Relaxed structures: Au4InSn

In Au4InSn, every Sn atom was replaced by Si, Ga, Sb or Bi. Each began in the structure of Au4InSn, and the atoms and the lattice relaxed within its symmetry.

Au4InSb (C2), relaxed in PBEsol (GPAW):
{"group": "C2", "cell": {"a": 8.553, "b": 4.953, "c": 6.37, "beta": 114.25}, "sites": [["Au", "4c", 0.163, 0.1648, 0.4876], ["Au", "4c", 0.1712, 0.6684, 0.0145], ["In", "2b", 0, 0.6646, 0.5], ["Sb", "2a", 0, 0.169, 0]]}

Au4InGa (C2), held on the lattice of Au4InSn, relaxed in PBEsol (GPAW):
{"group": "C2", "cell": {"a": 8.704, "b": 4.925, "c": 6.492, "beta": 123.39}, "sites": [["Au", "4c", 0.1334, 0.2898, 0.4189], ["Au", "4c", 0.1873, 0.5596, 0.0463], ["Ga", "2a", 0, 0.0179, 0], ["In", "2b", 0, 0.7832, 0.5]]}
